Relaxed structures: MgCd3Zn2O6

In MgCd3Zn2O6, every Zn atom was replaced by Cu or Sn. Each began in the structure of MgCd3Zn2O6, and the atoms and the lattice relaxed within its symmetry.

MgCd3Zn2O6 (P3m1), relaxed in PBEsol (VASP):
{"group": "P3m1", "cell": {"a": 3.402, "c": 16.752}, "sites": [["Cd", "1a", 0, 0, 0.3478], ["Cd", "1a", 0, 0, 0.9796], ["Cd", "1c", "2/3", "1/3", 0.1637], ["Mg", "1a", 0, 0, 0.6679], ["O", "1a", 0, 0, 0.2175], ["O", "1a", 0, 0, 0.5504], ["O", "1a", 0, 0, 0.8474], ["O", "1c", "2/3", "1/3", 0.0333], ["O", "1c", "2/3", "1/3", 0.4007], ["O", "1c", "2/3", "1/3", 0.6986], ["Zn", "1c", "2/3", "1/3", 0.517], ["Zn", "1c", "2/3", "1/3", 0.8154]]}

MgCd3Zn2O6 (P3m1), relaxed in WC (SIESTA):
{"group": "P3m1", "cell": {"a": 3.39, "c": 16.695}, "sites": [["Cd", "1a", 0, 0, 0.3473], ["Cd", "1a", 0, 0, 0.9798], ["Cd", "1c", "2/3", "1/3", 0.1635], ["Mg", "1a", 0, 0, 0.6682], ["O", "1a", 0, 0, 0.2172], ["O", "1a", 0, 0, 0.5496], ["O", "1a", 0, 0, 0.8482], ["O", "1c", "2/3", "1/3", 0.0333], ["O", "1c", "2/3", "1/3", 0.4002], ["O", "1c", "2/3", "1/3", 0.6992], ["Zn", "1c", "2/3", "1/3", 0.5167], ["Zn", "1c", "2/3", "1/3", 0.8164]]}

MgCd3Cu2O6 (P3m1), unstable to distortion according to a learned potential, relaxed in WC (SIESTA):
{"group": "P3m1", "cell": {"a": 3.559, "c": 14.644}, "sites": [["Cd", "1a", 0, 0, 0.3685], ["Cd", "1a", 0, 0, 0.9757], ["Cd", "1c", "2/3", "1/3", 0.1721], ["Cu", "1c", "2/3", "1/3", 0.5389], ["Cu", "1c", "2/3", "1/3", 0.82], ["Mg", "1a", 0, 0, 0.6792], ["O", "1a", 0, 0, 0.2182], ["O", "1a", 0, 0, 0.5413], ["O", "1a", 0, 0, 0.8209], ["O", "1c", "2/3", "1/3", 0.0211], ["O", "1c", "2/3", "1/3", 0.4108], ["O", "1c", "2/3", "1/3", 0.6726]]}

MgCd3Sn2O6 (P3m1), unstable to distortion according to a learned potential, relaxed in WC (SIESTA):
{"group": "P3m1", "cell": {"a": 3.561, "c": 18.018}, "sites": [["Cd", "1a", 0, 0, 0.009], ["Cd", "1a", 0, 0, 0.3268], ["Cd", "1c", "2/3", "1/3", 0.168], ["Mg", "1a", 0, 0, 0.6649], ["O", "1a", 0, 0, 0.2061], ["O", "1a", 0, 0, 0.5527], ["O", "1a", 0, 0, 0.8841], ["O", "1c", "2/3", "1/3", 0.0457], ["O", "1c", "2/3", "1/3", 0.3689], ["O", "1c", "2/3", "1/3", 0.6884], ["Sn", "1c", "2/3", "1/3", 0.4973], ["Sn", "1c", "2/3", "1/3", 0.8275]]}

MgCd3Sn2O6 (P3m1), held on the lattice of MgCd3Zn2O6, relaxed in PBEsol (VASP):
{"group": "P3m1", "cell": {"a": 3.401, "c": 16.753}, "sites": [["Cd", "1a", 0, 0, 0.0028], ["Cd", "1a", 0, 0, 0.3424], ["Cd", "1c", "2/3", "1/3", 0.172], ["Mg", "1a", 0, 0, 0.6699], ["O", "1a", 0, 0, 0.2198], ["O", "1a", 0, 0, 0.5387], ["O", "1a", 0, 0, 0.8767], ["O", "1c", "2/3", "1/3", 0.0475], ["O", "1c", "2/3", "1/3", 0.3973], ["O", "1c", "2/3", "1/3", 0.6438], ["Sn", "1c", "2/3", "1/3", 0.517], ["Sn", "1c", "2/3", "1/3", 0.8115]]}

MgCd3Sn2O6 (P3m1), held on the lattice of MgCd3Zn2O6, relaxed in WC (SIESTA):
{"group": "P3m1", "cell": {"a": 3.389, "c": 16.701}, "sites": [["Cd", "1a", 0, 0, 0.0041], ["Cd", "1a", 0, 0, 0.34], ["Cd", "1c", "2/3", "1/3", 0.1715], ["Mg", "1a", 0, 0, 0.6704], ["O", "1a", 0, 0, 0.2175], ["O", "1a", 0, 0, 0.544], ["O", "1a", 0, 0, 0.8782], ["O", "1c", "2/3", "1/3", 0.0474], ["O", "1c", "2/3", "1/3", 0.3929], ["O", "1c", "2/3", "1/3", 0.6466], ["Sn", "1c", "2/3", "1/3", 0.5148], ["Sn", "1c", "2/3", "1/3", 0.8121]]}
